Relaxed structures: Fe5Co2Ni

One point defect at a time was put into Fe5Co2Ni: Fe vacancy (next to 6 Fe and 2 Ni); Co vacancy (8-fold site). The perfect cell has 32 atoms. Its lattice was held, and the atoms relaxed.

A neutral Fe vacancy (next to 6 Fe and 2 Ni) in Fe5Co2Ni (Pm), 32-atom cell, spin-polarized, relaxed in r2SCAN:
31
Lattice="4.9157 4.0013 0.0105 4.9157 -4.0013 0.0105 -1.6583 0 -9.2962" pbc="T T T"
Fe 1.627 -2.001 -8.139
Fe 1.624 2.001 -8.114
Fe 4.086 2.001 -8.138
Fe 4.046 -2.001 -7.978
Ni 0.034 -0.045 -6.982
Ni 2.471 -0.011 -6.959
Ni 4.95 0.045 -6.972
Ni 7.387 0.011 -6.948
Fe 5.676 -2.001 -5.789
Fe 3.288 2.001 -5.788
Fe 5.846 2.001 -5.779
Fe 4.015 -3.897 -4.717
Fe 4.015 -0.105 -4.717
Fe 1.579 0.026 -4.634
Fe 6.495 -0.026 -4.624
Fe 2.465 -2.001 -3.49
Fe 2.474 2.001 -3.452
Fe 4.925 2.001 -3.472
Fe 4.935 -2.001 -3.415
Co 0.798 -0.008 -2.33
Co 3.273 -0.007 -2.34
Co 5.714 0.008 -2.32
Co 8.189 0.007 -2.329
Co 4.095 -2.001 -1.126
Co 6.545 -2.001 -1.107
Co 4.091 2.001 -1.136
Co 6.553 2.001 -1.141
Fe 2.44 0.006 -0.043
Fe 4.903 -0.007 -0.005
Fe 7.356 -0.006 -0.033
Fe 9.819 0.007 0.006

A neutral Fe vacancy (next to 6 Fe and 2 Ni) in Fe5Co2Ni (Pm), 32-atom cell, spin-polarized, relaxed in PBEsol:
31
Lattice="4.8546 3.9593 0.0137 4.8546 -3.9593 0.0137 -1.644 0 -9.1409" pbc="T T T"
Fe 1.57 -1.98 -8.019
Fe 1.586 1.98 -7.973
Fe 4.004 1.98 -7.998
Fe 3.969 -1.98 -7.818
Ni 0.041 -0.05 -6.87
Ni 4.896 0.05 -6.856
Ni 2.456 -0.043 -6.82
Ni 7.31 0.043 -6.806
Fe 5.64 -1.98 -5.677
Fe 3.256 1.98 -5.692
Fe 5.793 1.98 -5.678
Fe 3.956 -3.854 -4.635
Fe 3.956 -0.106 -4.635
Fe 1.55 0.022 -4.549
Fe 6.404 -0.022 -4.535
Fe 2.406 -1.98 -3.438
Fe 4.847 -1.98 -3.371
Fe 2.416 1.98 -3.4
Fe 4.83 1.98 -3.436
Co 0.77 -0.007 -2.292
Co 3.214 -0.01 -2.311
Co 5.625 0.007 -2.278
Co 8.069 0.01 -2.297
Co 4.057 -1.98 -1.103
Co 6.467 -1.98 -1.066
Co 4.053 1.98 -1.119
Co 6.482 1.98 -1.132
Fe 0.012 0.011 -0.006
Fe 2.438 0.009 -0.036
Fe 4.867 -0.011 0.007
Fe 7.293 -0.009 -0.022

A neutral Co vacancy (8-fold site) in Fe5Co2Ni (Pm), 32-atom cell, spin-polarized, relaxed in r2SCAN:
31
Lattice="4.9157 4.0013 0.0105 4.9157 -4.0013 0.0105 -1.6583 0 -9.2962" pbc="T T T"
Fe 1.615 -2.017 -8.15
Fe 1.615 2.017 -8.15
Fe 4.08 -1.994 -8.128
Fe 4.08 1.994 -8.128
Ni -0.019 0 -6.975
Ni 2.443 0 -6.976
Ni 4.902 0 -6.991
Ni 7.358 0 -6.963
Fe 3.274 -2.014 -5.777
Fe 5.732 -2.017 -5.786
Fe 3.274 2.014 -5.777
Fe 5.732 2.017 -5.786
Fe 1.62 0 -4.617
Fe 4.056 0 -4.628
Fe 6.505 0 -4.63
Fe 8.981 0 -4.544
Fe 2.505 -2.076 -3.408
Fe 4.955 -1.995 -3.439
Fe 4.955 1.995 -3.439
Fe 2.505 2.076 -3.408
Co 0.804 0 -2.337
Co 3.271 0 -2.322
Co 5.741 0 -2.326
Co 4.078 -2.002 -1.142
Co 6.533 -2.017 -1.131
Co 4.078 2.002 -1.142
Co 6.533 2.017 -1.131
Fe 7.377 0 -0.146
Fe 2.446 0 -0.024
Fe 4.9 0 -0.045
Fe 9.82 0 -0.031

A neutral Co vacancy (8-fold site) in Fe5Co2Ni (Pm), 32-atom cell, spin-polarized, relaxed in PBEsol:
31
Lattice="4.8546 3.9593 0.0137 4.8546 -3.9593 0.0137 -1.644 0 -9.1409" pbc="T T T"
Fe 1.561 -1.997 -8.014
Fe 3.996 -1.974 -7.987
Fe 1.561 1.997 -8.014
Fe 3.996 1.974 -7.987
Ni 4.852 0 -6.894
Ni -0.02 0 -6.835
Ni 2.413 0 -6.849
Ni 7.271 0 -6.834
Fe 3.253 -1.992 -5.673
Fe 5.681 -1.988 -5.676
Fe 3.253 1.992 -5.673
Fe 5.681 1.988 -5.676
Fe 4.019 0 -4.558
Fe 1.607 0 -4.525
Fe 6.441 0 -4.546
Fe 8.877 0 -4.456
Fe 2.459 -2.049 -3.363
Fe 4.876 -1.969 -3.395
Fe 2.459 2.049 -3.363
Fe 4.876 1.969 -3.395
Co 0.741 0 -2.28
Co 3.212 0 -2.288
Co 5.673 0 -2.283
Co 4.024 -1.996 -1.128
Co 6.446 -2.007 -1.112
Co 4.024 1.996 -1.128
Co 6.446 2.007 -1.112
Fe 7.301 0 -0.157
Fe 0.005 0 -0.026
Fe 2.431 0 -0.005
Fe 4.848 0 -0.038
